Relaxed structures: ZrMoS4

Biaxial strain was applied to a sheet of ZrMoS4 in its plane. Positive strain is tensile. Only the atoms relaxed in the strained cells.

A sheet of ZrMoS4, relaxed in PBE (Quantum ESPRESSO):
6
Lattice="3.3496 0 0 0 5.9295 0 0 0 16.1857" pbc="T T F"
S 0 0.596 6.499
S 1.675 3.356 6.561
Mo 0 2.474 8.093
Zr 1.675 5.485 8.093
S 1.675 3.356 9.625
S 0 0.596 9.687

A sheet of ZrMoS4, +1.2% biaxial strain in its plane, relaxed in PBE (Quantum ESPRESSO):
6
Lattice="3.3899 0 0 0 6.0002 0 0 0 16.1857" pbc="T T F"
S 0 0.609 6.515
S 1.695 3.391 6.57
Mo 0 2.505 8.093
Zr 1.695 5.547 8.093
S 1.695 3.391 9.616
S 0 0.609 9.671

A sheet of ZrMoS4, +2.4% biaxial strain in its plane, relaxed in PBE (Quantum ESPRESSO):
6
Lattice="3.4301 0 0 0 6.0714 0 0 0 16.1857" pbc="T T F"
S 0 0.621 6.529
S 1.715 3.427 6.58
Mo 0 2.535 8.093
Zr 1.715 5.611 8.093
S 1.715 3.427 9.606
S 0 0.621 9.657

A sheet of ZrMoS4, +3.6% biaxial strain in its plane, relaxed in PBE (Quantum ESPRESSO):
6
Lattice="3.4703 0 0 0 6.1425 0 0 0 16.1857" pbc="T T F"
S 0 0.632 6.543
S 1.735 3.463 6.59
Mo 0 2.565 8.093
Zr 1.735 5.676 8.093
S 0 0.632 9.643
S 1.735 3.463 9.596
